Relaxed structures: LiBiF6

In LiBiF6, every F atom was replaced by H or Cl. Each began in the structure of LiBiF6, and the atoms and the lattice relaxed within its symmetry.

LiBiF6 (P312), relaxed in r2SCAN (our DFT code):
{"group": "P312", "cell": {"a": 4.988, "c": 4.78}, "sites": [["Bi", "1d", "1/3", "2/3", 0.5], ["F", "6l", 0.0145, 0.3345, 0.2537], ["Li", "1a", 0, 0, 0]]}

LiBiF6 (P312), relaxed in PBEsol (our DFT code):
{"group": "P312", "cell": {"a": 5.057, "c": 4.822}, "sites": [["Bi", "1d", "1/3", "2/3", 0.5], ["F", "6l", 0.0186, 0.3363, 0.2548], ["Li", "1a", 0, 0, 0]]}

LiBiF6 (P312), relaxed in vdW-DF3-opt1 (Quantum ESPRESSO):
{"group": "P312", "cell": {"a": 4.964, "c": 4.78}, "sites": [["Bi", "1d", "1/3", "2/3", 0.5], ["F", "6l", 0.0062, 0.3311, 0.251], ["Li", "1a", 0, 0, 0]]}

LiBiF6 (P312), relaxed in LDA (ABINIT):
{"group": "P312", "cell": {"a": 4.85, "c": 4.683}, "sites": [["Bi", "1d", "1/3", "2/3", 0.5], ["F", "6l", 0.0027, 0.3275, 0.2488], ["Li", "1a", 0, 0, 0]]}

LiBiF6 (P312), relaxed in HISS+SOC (our DFT code):
{"group": "P312", "cell": {"a": 5.056, "c": 4.804}, "sites": [["Bi", "1d", "1/3", "2/3", 0.5], ["F", "6l", 0.0279, 0.3409, 0.2584], ["Li", "1a", 0, 0, 0]]}

LiBiF6 (P312), relaxed in HSE06 (our DFT code):
{"group": "P312", "cell": {"a": 5.091, "c": 4.832}, "sites": [["Bi", "1d", "1/3", "2/3", 0.5], ["F", "6l", 0.0271, 0.3405, 0.2576], ["Li", "1a", 0, 0, 0]]}

LiBiH6 (P312), relaxed in PBEsol (our DFT code):
{"group": "P312", "cell": {"a": 4.574, "c": 4.421}, "sites": [["Bi", "1d", "1/3", "2/3", 0.5], ["H", "6l", 0.3479, 0.0201, 0.2529], ["Li", "1a", 0, 0, 0]]}

LiBiH6 (P312), relaxed in HISS+SOC (our DFT code):
{"group": "P312", "cell": {"a": 4.672, "c": 4.468}, "sites": [["Bi", "1d", "1/3", "2/3", 0.5], ["H", "6l", 0.0048, 0.3396, 0.2614], ["Li", "1a", 0, 0, 0]]}

LiBiH6 (P312), relaxed in HSE06 (our DFT code):
{"group": "P312", "cell": {"a": 4.707, "c": 4.492}, "sites": [["Bi", "1d", "1/3", "2/3", 0.5], ["H", "6l", 0.0042, 0.3375, 0.26], ["Li", "1a", 0, 0, 0]]}

LiBiH6 (P312), relaxed in LDA (SIESTA):
{"group": "P312", "cell": {"a": 4.504, "c": 4.319}, "sites": [["Bi", "1d", "1/3", "2/3", 0.5], ["H", "6l", 0.3622, 0.0357, 0.2445], ["Li", "1a", 0, 0, 0]]}

LiBiCl6 (P312), unstable to distortion according to a learned potential, relaxed in PBEsol (our DFT code):
{"group": "P312", "cell": {"a": 6.195, "c": 5.876}, "sites": [["Bi", "1d", "1/3", "2/3", 0.5], ["Cl", "6l", 0.3451, 0.0049, 0.2555], ["Li", "1a", 0, 0, 0]]}

LiBiCl6 (P312), unstable to distortion according to a learned potential, relaxed in vdW-DF3-opt1 (Quantum ESPRESSO):
{"group": "P312", "cell": {"a": 6.141, "c": 5.833}, "sites": [["Bi", "1d", "1/3", "2/3", 0.5], ["Cl", "6l", 0.3484, 0.0134, 0.2514], ["Li", "1a", 0, 0, 0]]}

LiBiCl6 (P312), unstable to distortion according to a learned potential, relaxed in LDA (ABINIT):
{"group": "P312", "cell": {"a": 6.014, "c": 5.714}, "sites": [["Bi", "1d", "1/3", "2/3", 0.5], ["Cl", "6l", 0.3496, 0.0173, 0.2494], ["Li", "1a", 0, 0, 0]]}

LiBiCl6 (P312), unstable to distortion according to a learned potential, relaxed in HISS+SOC (our DFT code):
{"group": "P312", "cell": {"a": 6.312, "c": 5.912}, "sites": [["Bi", "1d", "1/3", "2/3", 0.5], ["Cl", "6l", 0.0113, 0.3498, 0.2611], ["Li", "1a", 0, 0, 0]]}

LiBiCl6 (P312), unstable to distortion according to a learned potential, relaxed in HSE06 (our DFT code):
{"group": "P312", "cell": {"a": 6.377, "c": 5.971}, "sites": [["Bi", "1d", "1/3", "2/3", 0.5], ["Cl", "6l", 0.0114, 0.3497, 0.2611], ["Li", "1a", 0, 0, 0]]}
